Tetragonal Co6CuAl from first principles

This crystal was derived from Ni6CuAl (P4/mmm) by replacing Ni by Co.

PBEsol: plane-wave DFT (VASP), gave the structure
MACE-MPA-0: machine-learned potential, relaxed for itself

Computing times, on virtual CPUs of a shared server
Method | k-points | One run
PBEsol (VASP) | 11×11×5 | 1.8 min on 6 CPUs
MACE-MPA-0 | n/a | under 1 s on 1 CPU
One run is the wall time to compute the 8-atom cell from scratch, at fixed geometry with those k-points, plus any analysis of its bands, orbitals and charges, which differs between methods.

The density of states is a broadened average over interpolated bands, and can be 20% or more from the value at the Fermi level itself. Bulk Co6CuAl was computed with parallel spins. At its relaxed geometry under PBEsol, one antiparallel start ends about 115 meV per magnetic atom higher, and no other order was tried.

Property | Method and value
Formation energy (eV/atom) | PBEsol gives −0.014, MACE-MPA-0 gives −0.026
Spin moment per atom (μB) | PBEsol gives 1.12
Volume per atom (Å³) | PBEsol gives 10.83, MACE-MPA-0 gives 11.32
Bulk modulus (GPa) | MACE-MPA-0 gives 173
Density of states at E_F (states/eV per atom) | PBEsol gives 1.36

It has no band gap in PBEsol, and the states at the Fermi level are mainly Co d.

At 0 K, MACE-MPA-0 finds no imaginary vibration in a supercell of 32 atoms.

The crystal is tetragonal (P4/mmm). Its primitive cell in extended XYZ format, in Å:
8
Lattice="0 2.4723 -2.4723 0 2.4723 2.4723 7.0897 0 0" pbc="T T T"
Al 0 0 0
Co 0 2.472 0
Co 3.545 2.472 0
Co 1.817 1.236 -1.236
Co 5.272 1.236 -1.236
Co 1.817 1.236 1.236
Co 5.272 1.236 1.236
Cu 3.545 0 0